Crystal record: In3GaSe4 (P21/m)

The starting structure is that of InSe (P6_3/mmc), with 1/4 of the In replaced by Ga in one ordered arrangement.

How was it computed?
We optimised the atoms and lattice with plane-wave PBE+D3(BJ) in VASP, keeping the symmetry. We then ran the hybrid HSE06@PBE (GPAW) on the result. For comparison we relaxed it with the machine-learned potential PET-OMat-S+D3(BJ).

Computing times, on virtual CPUs of a shared server
Method | k-points | One run
PBE+D3(BJ) (VASP) | 4×7×2 | not given
HSE06@PBE (GPAW) | 2×4×1 | 2.1 min on 4 CPUs
PET-OMat-S+D3(BJ) | n/a | under 1 s on 1 CPU
One run is the wall time to compute the 16-atom cell from scratch, at fixed geometry with those k-points, plus any analysis of its bands, orbitals and charges, which differs between methods.

Where are the atoms?
The crystal is monoclinic (P21/m). Its primitive cell in extended XYZ format, in Å:
16
Lattice="6.8791 0 0.0065 0 3.9587 0 0.0161 0 16.5703" pbc="T T T"
Ga 2.843 2.969 13.859
Ga 4.052 0.99 2.717
Se 0.634 2.969 9.759
Se 6.208 0.99 1.478
Se 6.261 0.99 6.817
Se 0.687 2.969 15.098
Se 3.977 0.99 9.849
Se 2.972 2.969 1.593
Se 2.918 2.969 6.728
Se 3.923 0.99 14.984
In 0.57 2.969 5.536
In 6.338 0.99 13.816
In 6.325 0.99 11.041
In 0.557 2.969 2.761
In 4.035 0.99 5.36
In 2.86 2.969 11.217

What does the calculation predict?
Method | Band gap (eV) | Formation energy (eV/atom) | Volume per atom (Å³) | Bulk modulus (GPa)
PBE+D3(BJ) | 0.39 | −0.483 | 28.20 | n/a
HSE06@PBE | 1.03 | n/a | n/a | n/a
PET-OMat-S+D3(BJ) | n/a | −0.494 | 28.21 | 29

In PBE+D3(BJ) the gap is direct; the valence edge is mainly Se p; the conduction edge is mainly In s, Se s and Se p.

What is known of its stability?
At 0 K, PET-OMat-S+D3(BJ) finds no imaginary vibration in a supercell of 64 atoms.